Relaxed structures: Hf3TaN

In Hf3TaN, every N atom was replaced by C, O, P or As. Each began in the structure of Hf3TaN, and the atoms and the lattice relaxed within its symmetry.

Hf3TaN (Pm-3m), relaxed in SOGGA (VASP):
{"group": "Pm-3m", "cell": {"a": 4.392}, "sites": [["Hf", "3c", 0, 0.5, 0.5], ["N", "1b", 0.5, 0.5, 0.5], ["Ta", "1a", 0, 0, 0]]}

Hf3TaN (Pm-3m), relaxed in vdW-DF (SIESTA):
{"group": "Pm-3m", "cell": {"a": 4.488}, "sites": [["Hf", "3c", 0, 0.5, 0.5], ["N", "1b", 0.5, 0.5, 0.5], ["Ta", "1a", 0, 0, 0]]}

Hf3TaC (Pm-3m), relaxed in SOGGA (VASP):
{"group": "Pm-3m", "cell": {"a": 4.448}, "sites": [["C", "1b", 0.5, 0.5, 0.5], ["Hf", "3c", 0, 0.5, 0.5], ["Ta", "1a", 0, 0, 0]]}

Hf3TaC (Pm-3m), relaxed in WC (GPAW):
{"group": "Pm-3m", "cell": {"a": 4.47}, "sites": [["C", "1b", 0.5, 0.5, 0.5], ["Hf", "3c", 0, 0.5, 0.5], ["Ta", "1a", 0, 0, 0]]}

Hf3TaO (Pm-3m), relaxed in PBEsol (our DFT code):
{"group": "Pm-3m", "cell": {"a": 4.401}, "sites": [["Hf", "3c", 0, 0.5, 0.5], ["O", "1b", 0.5, 0.5, 0.5], ["Ta", "1a", 0, 0, 0]]}

Hf3TaO (Pm-3m), relaxed in SOGGA (VASP):
{"group": "Pm-3m", "cell": {"a": 4.385}, "sites": [["Hf", "3c", 0, 0.5, 0.5], ["O", "1b", 0.5, 0.5, 0.5], ["Ta", "1a", 0, 0, 0]]}

Hf3TaO (Pm-3m), relaxed in WC (GPAW):
{"group": "Pm-3m", "cell": {"a": 4.411}, "sites": [["Hf", "3c", 0, 0.5, 0.5], ["O", "1b", 0.5, 0.5, 0.5], ["Ta", "1a", 0, 0, 0]]}

Hf3TaO (Pm-3m), relaxed in HSE06 (our DFT code):
{"group": "Pm-3m", "cell": {"a": 4.442}, "sites": [["Hf", "3c", 0, 0.5, 0.5], ["O", "1b", 0.5, 0.5, 0.5], ["Ta", "1a", 0, 0, 0]]}

Hf3TaP (Pm-3m), unstable to distortion according to a learned potential, relaxed in PBEsol (our DFT code):
{"group": "Pm-3m", "cell": {"a": 4.73}, "sites": [["Hf", "3c", 0, 0.5, 0.5], ["P", "1b", 0.5, 0.5, 0.5], ["Ta", "1a", 0, 0, 0]]}

Hf3TaP (Pm-3m), unstable to distortion according to a learned potential, relaxed in SOGGA (VASP):
{"group": "Pm-3m", "cell": {"a": 4.721}, "sites": [["Hf", "3c", 0, 0.5, 0.5], ["P", "1b", 0.5, 0.5, 0.5], ["Ta", "1a", 0, 0, 0]]}

Hf3TaP (Pm-3m), unstable to distortion according to a learned potential, relaxed in WC (GPAW):
{"group": "Pm-3m", "cell": {"a": 4.746}, "sites": [["Hf", "3c", 0, 0.5, 0.5], ["P", "1b", 0.5, 0.5, 0.5], ["Ta", "1a", 0, 0, 0]]}

Hf3TaP (Pm-3m), unstable to distortion according to a learned potential, relaxed in HSE06 (our DFT code):
{"group": "Pm-3m", "cell": {"a": 4.767}, "sites": [["Hf", "3c", 0, 0.5, 0.5], ["P", "1b", 0.5, 0.5, 0.5], ["Ta", "1a", 0, 0, 0]]}

Hf3TaAs (Pm-3m), unstable to distortion according to a learned potential, relaxed in PBEsol (our DFT code):
{"group": "Pm-3m", "cell": {"a": 4.834}, "sites": [["As", "1b", 0.5, 0.5, 0.5], ["Hf", "3c", 0, 0.5, 0.5], ["Ta", "1a", 0, 0, 0]]}

Hf3TaAs (Pm-3m), unstable to distortion according to a learned potential, relaxed in SOGGA (VASP):
{"group": "Pm-3m", "cell": {"a": 4.826}, "sites": [["As", "1b", 0.5, 0.5, 0.5], ["Hf", "3c", 0, 0.5, 0.5], ["Ta", "1a", 0, 0, 0]]}

Hf3TaAs (Pm-3m), unstable to distortion according to a learned potential, relaxed in WC (GPAW):
{"group": "Pm-3m", "cell": {"a": 4.85}, "sites": [["As", "1b", 0.5, 0.5, 0.5], ["Hf", "3c", 0, 0.5, 0.5], ["Ta", "1a", 0, 0, 0]]}

Hf3TaAs (Pm-3m), unstable to distortion according to a learned potential, relaxed in HSE06 (our DFT code):
{"group": "Pm-3m", "cell": {"a": 4.868}, "sites": [["As", "1b", 0.5, 0.5, 0.5], ["Hf", "3c", 0, 0.5, 0.5], ["Ta", "1a", 0, 0, 0]]}

Hf3TaAs (Pm-3m), unstable to distortion according to a learned potential, relaxed in vdW-DF (SIESTA):
{"group": "Pm-3m", "cell": {"a": 4.934}, "sites": [["As", "1b", 0.5, 0.5, 0.5], ["Hf", "3c", 0, 0.5, 0.5], ["Ta", "1a", 0, 0, 0]]}
